Trigonal ZnSnSSe from first principles

ZnSnSSe was derived from Pb2SSe (P3m1; itself made from PbS by substitution) by making a 1 + 1 superlattice of Pb and Sn (0001) planes, then replacing Pb by Zn.

We optimised the atoms and lattice with plane-wave PBEsol in GPAW, keeping the symmetry. For comparison we relaxed it with PBE (VASP).

Computing times, on virtual CPUs of a shared server
Method | k-points | One run
PBEsol (GPAW) | 9×9×4 | 73 s on 2 CPUs
PBE (VASP) | 9×9×4 | not given
One run is the wall time to compute the 4-atom cell from scratch, at fixed geometry with those k-points, plus any analysis of its bands, orbitals and charges, which differs between methods.

An atom moved by 1.1 Å as the cell relaxed, so its bonds may not be those that it was built with. The formation energy's elemental references include the S8 molecule.

The crystal is trigonal, P3m1 (No. 156), with a = 3.855 Å, c = 7.755 Å. Its sites are S 1b (1/3, 2/3, 0.937); Se 1c (2/3, 1/3, 0.317); Sn 1a (0, 0, 0.512); Zn 1a (0, 0, 0.876).

At 0 K, PBEsol finds no imaginary vibration at the zone centre.

Property | PBEsol | PBE
Band gap (eV) | 0.62 | 1.20
Formation energy (eV/atom) | −0.456 | −0.477
Volume per atom (Å³) | 24.94 | 29.57
Bulk modulus (GPa) | 25 | n/a
Harmonic-mean electron mass (m_e) | 0.127 | 0.182
Harmonic-mean hole mass (m_e) | 0.29 | n/a
Shear modulus (GPa) | 15 | n/a
Debye temperature from elasticity (K) | 199 | n/a
Highest TO phonon at Γ (cm⁻¹) | 328 | n/a

In PBEsol the gap is direct; the valence edge is mainly Se p and S p. The machine-learned potential SevenNet-l3i5 has no result, as it relaxes the crystal to another structure.